Computed properties of Ti6Al2C (Fm-3m)

Ti6Al2C was modelled from Ti6Al2N (I4/mmm) by replacing N by C.

Method
We optimised the atoms and lattice with plane-wave r2SCAN in our DFT code, keeping the symmetry. For comparison we relaxed it with the hybrid HSE06 (our DFT code), PBEsol (our DFT code) and the machine-learned potential MACE-MPA-0.

Computing times, on virtual CPUs of a shared AMD EPYC server
Method | k-points | One run
r2SCAN (our DFT code) | 8×8×8 | 54 s on 1 CPU
r2SCAN (VASP) | 8×8×8 | not given
PBEsol (our DFT code) | 8×8×8 | 35 s on 1 CPU
MS-PBEl (VASP) | 8×8×8 | not given
r2SCAN+D3(BJ) (our DFT code) | 8×8×8 | 32 s on 1 CPU
HSE06 (our DFT code) | 8×8×8 | 54 s on 16 CPUs
MACE-MPA-0 | n/a | under 1 s on 1 CPU
One run is the wall time to compute the 9-atom cell from scratch, at fixed geometry with those k-points, plus any analysis of its bands, orbitals and charges, which differs between methods.

r2SCAN tends to overstate a metal's moments. The formation energy's elemental references include diamond-cubic C. HSE06 tends to make a metal's bands too wide and its moments too large, so a GGA is often nearer to measurement. The density of states is a broadened average over interpolated bands, and can be 20% or more from the value at the Fermi level itself. The spins were started parallel, and another order may lie lower.

Structure
Cubic, Fm-3m (No. 225), with a = 8.227 Å
C 4a (0, 0, 0)
Al 8c (1/4, 1/4, 1/4)
Ti 24e (0, 0, 0.255)

Properties
Formation energy (eV/atom): r2SCAN gives −0.478, HSE06 gives −0.473, PBEsol gives −0.435, MACE-MPA-0 gives −0.462
Spin moment per atom (μB): r2SCAN gives 0.26, HSE06 gives 0.30, PBEsol gives 0.21
Volume per atom (Å³): r2SCAN gives 15.47, HSE06 gives 15.32, PBEsol gives 15.10, MACE-MPA-0 gives 15.26
Bulk modulus (GPa): PBEsol gives 135, MACE-MPA-0 gives 145
Density of states at E_F (states/eV per atom): r2SCAN gives 1.03, HSE06 gives 0.74, PBEsol gives 1.26
Shear modulus (GPa): PBEsol gives 38, MACE-MPA-0 gives 54
Highest phonon at Γ (cm⁻¹): PBEsol gives 622, MACE-MPA-0 gives 544

It has no band gap in r2SCAN, and the states at the Fermi level are mainly Ti d. It has none in HSE06 either. LDA in the program Quantum ESPRESSO disagrees on the spin moment per atom, giving 0.00 μB.

Stability
At 0 K, PBEsol finds no imaginary vibration at the zone centre.